Relaxed structures: Pt3Al

The amount of Li in Pt3Al was varied, by putting it in place of one Al atom in cells of 32 and 16 atoms. In each cell the atoms and the lattice relaxed.

Pt3Al (I4/mcm), relaxed in SG4 (VASP):
{"group": "I4/mcm", "cell": {"a": 5.452, "c": 7.799}, "sites": [["Al", "4b", 0, 0.5, 0.25], ["Pt", "4a", 0, 0, 0.25], ["Pt", "8h", 0.2219, 0.2781, 0.5]]}

Pt3Al (I4/mcm), relaxed in r2SCAN+SOC (our DFT code):
{"group": "I4/mcm", "cell": {"a": 5.476, "c": 7.853}, "sites": [["Al", "4b", 0, 0.5, 0.25], ["Pt", "4a", 0, 0, 0.25], ["Pt", "8h", 0.2146, 0.2854, 0.5]]}

Li substituting for Al in Pt3Al (I4/mcm), 12.5% Li, relaxed in r2SCAN (our DFT code):
{"group": "I-4m2", "cell": {"a": 7.766, "c": 15.555}, "sites": [["Al", "2a", 0, 0, 0], ["Al", "2c", 0, 0.5, 0.25], ["Al", "2d", 0, 0.5, 0.75], ["Al", "4e", 0, 0, 0.2532], ["Al", "4f", 0, 0.5, 0.5], ["Li", "2b", 0, 0, 0.5], ["Pt", "8g", 0.2485, 0.2485, 0], ["Pt", "8h", 0.2498, 0.2502, 0.25], ["Pt", "8i", 0, 0.2478, 0.1253], ["Pt", "8i", 0, 0.2497, 0.6252], ["Pt", "8i", 0, 0.2513, 0.8746], ["Pt", "8i", 0, 0.2529, 0.375]]}

Li substituting for Al in Pt3Al (I4/mcm), 12.5% Li, relaxed in PBEsol (our DFT code):
{"group": "I-4m2", "cell": {"a": 7.735, "c": 15.491}, "sites": [["Al", "2a", 0, 0, 0], ["Al", "2c", 0, 0.5, 0.25], ["Al", "2d", 0, 0.5, 0.75], ["Al", "4e", 0, 0, 0.2527], ["Al", "4f", 0, 0.5, 0], ["Li", "2b", 0, 0, 0.5], ["Pt", "8g", 0.249, 0.249, 0], ["Pt", "8h", 0.2499, 0.2501, 0.75], ["Pt", "8i", 0, 0.2489, 0.8747], ["Pt", "8i", 0, 0.2503, 0.375], ["Pt", "8i", 0, 0.2504, 0.1253], ["Pt", "8i", 0, 0.2516, 0.6249]]}

Li substituting for Al in Pt3Al (I4/mcm), 12.5% Li, relaxed in SG4 (VASP):
{"group": "I-4m2", "cell": {"a": 7.723, "c": 15.47}, "sites": [["Al", "2a", 0, 0, 0], ["Al", "2c", 0, 0.5, 0.25], ["Al", "2d", 0, 0.5, 0.75], ["Al", "4e", 0, 0, 0.2525], ["Al", "4f", 0, 0.5, 0.5], ["Li", "2b", 0, 0, 0.5], ["Pt", "8g", 0.2491, 0.2491, 0], ["Pt", "8h", 0.2499, 0.2501, 0.25], ["Pt", "8i", 0, 0.2497, 0.8747], ["Pt", "8i", 0, 0.2497, 0.1252], ["Pt", "8i", 0, 0.2508, 0.3751], ["Pt", "8i", 0, 0.2509, 0.625]]}

Li substituting for Al in Pt3Al (I4/mcm), 12.5% Li, relaxed in r2SCAN+SOC (our DFT code):
{"group": "I-4m2", "cell": {"a": 7.764, "c": 15.545}, "sites": [["Al", "2a", 0, 0, 0], ["Al", "2c", 0, 0.5, 0.25], ["Al", "2d", 0, 0.5, 0.75], ["Al", "4e", 0, 0, 0.2531], ["Al", "4f", 0, 0.5, 0], ["Li", "2b", 0, 0, 0.5], ["Pt", "8g", 0.2485, 0.2485, 0], ["Pt", "8h", 0.25, 0.25, 0.75], ["Pt", "8i", 0, 0.2495, 0.1254], ["Pt", "8i", 0, 0.2497, 0.8746], ["Pt", "8i", 0, 0.2512, 0.625], ["Pt", "8i", 0, 0.2513, 0.375]]}

Li substituting for Al in Pt3Al (I4/mcm), 12.5% Li, relaxed in HSE06 (our DFT code):
{"group": "I-4m2", "cell": {"a": 7.746, "c": 15.513}, "sites": [["Al", "2a", 0, 0, 0], ["Al", "2c", 0, 0.5, 0.25], ["Al", "2d", 0, 0.5, 0.75], ["Al", "4e", 0, 0, 0.2534], ["Al", "4f", 0, 0.5, 0], ["Li", "2b", 0, 0, 0.5], ["Pt", "8g", 0.2486, 0.2486, 0], ["Pt", "8h", 0.2499, 0.2501, 0.75], ["Pt", "8i", 0, 0.2487, 0.8746], ["Pt", "8i", 0, 0.2503, 0.1255], ["Pt", "8i", 0, 0.2507, 0.3749], ["Pt", "8i", 0, 0.2521, 0.625]]}

Li substituting for Al in Pt3Al (I4/mcm), 25% Li, relaxed in r2SCAN (our DFT code):
{"group": "P4/mmm", "cell": {"a": 5.495, "c": 7.741}, "sites": [["Al", "1a", 0, 0, 0], ["Al", "1c", 0.5, 0.5, 0], ["Al", "1d", 0.5, 0.5, 0.5], ["Li", "1b", 0, 0, 0.5], ["Pt", "2e", 0, 0.5, 0.5], ["Pt", "2f", 0, 0.5, 0], ["Pt", "8r", 0.2507, 0.2507, 0.2495]]}

Li substituting for Al in Pt3Al (I4/mcm), 25% Li, relaxed in PBEsol (our DFT code):
{"group": "P4/mmm", "cell": {"a": 5.47, "c": 7.71}, "sites": [["Al", "1a", 0, 0, 0], ["Al", "1c", 0.5, 0.5, 0], ["Al", "1d", 0.5, 0.5, 0.5], ["Li", "1b", 0, 0, 0.5], ["Pt", "2e", 0, 0.5, 0.5], ["Pt", "2f", 0, 0.5, 0], ["Pt", "8r", 0.2505, 0.2505, 0.2498]]}

Li substituting for Al in Pt3Al (I4/mcm), 25% Li, relaxed in SG4 (VASP):
{"group": "P4/mmm", "cell": {"a": 5.461, "c": 7.701}, "sites": [["Al", "1a", 0, 0, 0], ["Al", "1c", 0.5, 0.5, 0], ["Al", "1d", 0.5, 0.5, 0.5], ["Li", "1b", 0, 0, 0.5], ["Pt", "2e", 0, 0.5, 0.5], ["Pt", "2f", 0, 0.5, 0], ["Pt", "8r", 0.2504, 0.2504, 0.2499]]}

Li substituting for Al in Pt3Al (I4/mcm), 25% Li, relaxed in r2SCAN+SOC (our DFT code):
{"group": "P4/mmm", "cell": {"a": 5.489, "c": 7.742}, "sites": [["Al", "1a", 0, 0, 0], ["Al", "1c", 0.5, 0.5, 0], ["Al", "1d", 0.5, 0.5, 0.5], ["Li", "1b", 0, 0, 0.5], ["Pt", "2e", 0, 0.5, 0.5], ["Pt", "2f", 0, 0.5, 0], ["Pt", "8r", 0.2507, 0.2507, 0.2497]]}

Li substituting for Al in Pt3Al (I4/mcm), 25% Li, relaxed in HSE06 (our DFT code):
{"group": "P4/mmm", "cell": {"a": 5.477, "c": 7.723}, "sites": [["Al", "1a", 0, 0, 0], ["Al", "1c", 0.5, 0.5, 0], ["Al", "1d", 0.5, 0.5, 0.5], ["Li", "1b", 0, 0, 0.5], ["Pt", "2e", 0, 0.5, 0.5], ["Pt", "2f", 0, 0.5, 0], ["Pt", "8r", 0.2507, 0.2507, 0.2496]]}
